Crystal record: RuIrCuZn (F-43m)

This crystal was derived from FeIrCuZn (F-43m) by replacing Fe by Ru.

How was it computed?
Structure relaxed by PBEsol in the program VASP. Relaxed separately: the machine-learned potential PET-OMat-S.

Computing times, on virtual CPUs of a shared Intel Xeon server
Method | k-points | One run
PBEsol (VASP) | 12×12×12 | not given
r2SCAN (GPAW) | 12×12×12 | 1.7 min on 4 CPUs
v2-sregTM (VASP) | 12×12×12 | not given
RPA@PBEsol (VASP) | n/a | not given
PET-OMat-S | n/a | under 1 s on 1 CPU
PBEsol+DMFT (w2dynamics) | 18×18×18 | not given
One run is the wall time to compute the 4-atom cell from scratch, at fixed geometry with those k-points, plus any analysis of its bands, orbitals and charges, which differs between methods. The RPA's time for a cell covers about twenty starts of its program, on the primitive cell and several k-meshes, which count as one run. DMFT's k-points and times are for primitive cells, which can have fewer atoms, and one run covers its bands and all the iterations of its loop.

A machine-learned potential finds that this structure, once disturbed, distorts and gains at least 65 meV per atom. The Fermi velocity is from interpolated bands, which at times puts it 10 to 20% too low. The density of states is a broadened average over interpolated bands, and can be 20% or more from the value at the Fermi level itself. A review of the runs doubts the density of states, as the average over energy may be far from the value at the Fermi level itself, and can even change the other way.

Where are the atoms?
{"space_group": "F-43m (No. 216)", "abc_angstrom": [5.963, 5.963, 5.963], "angles": [90, 90, 90], "sites": [["Ru", "4a", 0, 0, 0], ["Cu", "4d", 0.25, 0.25, 0.75], ["Zn", "4b", 0, 0, 0.5], ["Ir", "4c", 0.25, 0.25, 0.25]]}

What is known of its stability?
At 0 K, PET-OMat-S finds it unstable against strain. In PBEsol it is unstable against its elements. The RPA's numerical error is about 5 meV per atom in a crystal with a clear gap and 15 in one without (40 in a magnetic metal), or at times three times that, so it doesn't resolve smaller differences. In RPA@PBEsol (VASP), at the PBEsol geometry and so with some strain energy, this crystal's formation energy from the elements is 0.144 eV/atom.

What does the calculation predict?
Formation energy (eV/atom): PBEsol gives 0.177, PET-OMat-S gives 0.159
Volume per atom (Å³): PBEsol gives 13.25, PET-OMat-S gives 13.77
Density of states at E_F (states/eV per atom): PBEsol gives 0.92
Mean Fermi velocity (10⁵ m/s): PBEsol gives 2.2

It has no band gap in PBEsol, and the states at the Fermi level are mainly Ru d and Ir d. Dynamical mean-field theory (PBEsol+DMFT in w2dynamics; U = 4.7 eV and J = 0.62 eV on Ru d) describes the paramagnet at 600 K. Such results depend on U and J. The paramagnet is a Fermi liquid. It has a mass enhancement of 1.2 and no large unscreened d moment.